Relaxed structures: In2PSb

The P and Sb atoms of In2PSb were arranged in different patterns on the sites that they share. All patterns used one cell of 16 atoms with 8 of these sites, and the atoms and the lattice relaxed.

In2PSb (P3m1), P3m1 order with 25% unlike pairs, relaxed in r2SCAN (VASP):
{"group": "P3m1", "cell": {"a": 4.395, "c": 14.498}, "sites": [["In", "1a", 0, 0, 0.2497], ["In", "1a", 0, 0, 0.7488], ["In", "1c", "2/3", "1/3", 0.0209], ["In", "1c", "2/3", "1/3", 0.4782], ["P", "1a", 0, 0, 0.0718], ["P", "1c", "2/3", "1/3", 0.3016], ["Sb", "1a", 0, 0, 0.5546], ["Sb", "1c", "2/3", "1/3", 0.8245]]}

In2PSb (P3m1), P3m1 order with 25% unlike pairs, relaxed in PBE (VASP):
{"group": "P3m1", "cell": {"a": 4.444, "c": 14.634}, "sites": [["In", "1a", 0, 0, 0.2499], ["In", "1a", 0, 0, 0.7489], ["In", "1c", "2/3", "1/3", 0.0216], ["In", "1c", "2/3", "1/3", 0.4777], ["P", "1a", 0, 0, 0.0718], ["P", "1c", "2/3", "1/3", 0.3012], ["Sb", "1a", 0, 0, 0.5543], ["Sb", "1c", "2/3", "1/3", 0.8246]]}

In2PSb (P3m1), P3m1 order with 50% unlike pairs, relaxed in r2SCAN (VASP):
{"group": "P3m1", "cell": {"a": 4.392, "c": 7.259}, "sites": [["In", "1a", 0, 0, 0.5228], ["In", "1c", "2/3", "1/3", 0.9801], ["P", "1a", 0, 0, 0.8761], ["Sb", "1c", "2/3", "1/3", 0.371]]}

In2PSb (P3m1), P3m1 order with 50% unlike pairs, relaxed in PBE (VASP):
{"group": "P3m1", "cell": {"a": 4.44, "c": 7.33}, "sites": [["In", "1a", 0, 0, 0.4768], ["In", "1c", "2/3", "1/3", 0.0208], ["P", "1a", 0, 0, 0.1235], ["Sb", "1c", "2/3", "1/3", 0.6289]]}

In2PSb (P3m1), P3m1 order with 38% unlike pairs, relaxed in r2SCAN (VASP):
{"group": "P3m1", "cell": {"a": 4.393, "c": 29.018}, "sites": [["In", "1a", 0, 0, 0.1116], ["In", "1a", 0, 0, 0.3827], ["In", "1a", 0, 0, 0.6326], ["In", "1a", 0, 0, 0.8825], ["In", "1c", "2/3", "1/3", 0.2468], ["In", "1c", "2/3", "1/3", 0.497], ["In", "1c", "2/3", "1/3", 0.7469], ["In", "1c", "2/3", "1/3", 0.9972], ["P", "1a", 0, 0, 0.0234], ["P", "1c", "2/3", "1/3", 0.4085], ["P", "1c", "2/3", "1/3", 0.6585], ["P", "1c", "2/3", "1/3", 0.9084], ["Sb", "1a", 0, 0, 0.2846], ["Sb", "1a", 0, 0, 0.5348], ["Sb", "1a", 0, 0, 0.7848], ["Sb", "1c", "2/3", "1/3", 0.1498]]}

In2PSb (P3m1), P3m1 order with 38% unlike pairs, relaxed in PBE (VASP):
{"group": "P3m1", "cell": {"a": 4.442, "c": 29.293}, "sites": [["In", "1a", 0, 0, 0.111], ["In", "1a", 0, 0, 0.383], ["In", "1a", 0, 0, 0.6329], ["In", "1a", 0, 0, 0.8831], ["In", "1c", "2/3", "1/3", 0.2467], ["In", "1c", "2/3", "1/3", 0.4969], ["In", "1c", "2/3", "1/3", 0.747], ["In", "1c", "2/3", "1/3", 0.9972], ["P", "1a", 0, 0, 0.023], ["P", "1c", "2/3", "1/3", 0.4083], ["P", "1c", "2/3", "1/3", 0.6586], ["P", "1c", "2/3", "1/3", 0.9084], ["Sb", "1a", 0, 0, 0.2846], ["Sb", "1a", 0, 0, 0.5348], ["Sb", "1a", 0, 0, 0.785], ["Sb", "1c", "2/3", "1/3", 0.1494]]}

In2PSb (P3m1), P3m1 order with 12% unlike pairs, relaxed in r2SCAN (VASP):
{"group": "P3m1", "cell": {"a": 4.396, "c": 28.982}, "sites": [["In", "1a", 0, 0, 0.1039], ["In", "1a", 0, 0, 0.3744], ["In", "1a", 0, 0, 0.6458], ["In", "1a", 0, 0, 0.8748], ["In", "1c", "2/3", "1/3", 0.2391], ["In", "1c", "2/3", "1/3", 0.5098], ["In", "1c", "2/3", "1/3", 0.7603], ["In", "1c", "2/3", "1/3", 0.9895], ["P", "1a", 0, 0, 0.0156], ["P", "1a", 0, 0, 0.7859], ["P", "1c", "2/3", "1/3", 0.6712], ["P", "1c", "2/3", "1/3", 0.9007], ["Sb", "1a", 0, 0, 0.2771], ["Sb", "1a", 0, 0, 0.5474], ["Sb", "1c", "2/3", "1/3", 0.1421], ["Sb", "1c", "2/3", "1/3", 0.4123]]}

In2PSb (P3m1), P3m1 order with 12% unlike pairs, relaxed in PBE (VASP):
{"group": "P3m1", "cell": {"a": 4.443, "c": 29.266}, "sites": [["In", "1a", 0, 0, 0.1036], ["In", "1a", 0, 0, 0.3744], ["In", "1a", 0, 0, 0.6461], ["In", "1a", 0, 0, 0.8749], ["In", "1c", "2/3", "1/3", 0.239], ["In", "1c", "2/3", "1/3", 0.51], ["In", "1c", "2/3", "1/3", 0.7606], ["In", "1c", "2/3", "1/3", 0.9893], ["P", "1a", 0, 0, 0.0154], ["P", "1a", 0, 0, 0.786], ["P", "1c", "2/3", "1/3", 0.6714], ["P", "1c", "2/3", "1/3", 0.9006], ["Sb", "1a", 0, 0, 0.277], ["Sb", "1a", 0, 0, 0.5476], ["Sb", "1c", "2/3", "1/3", 0.1418], ["Sb", "1c", "2/3", "1/3", 0.4123]]}
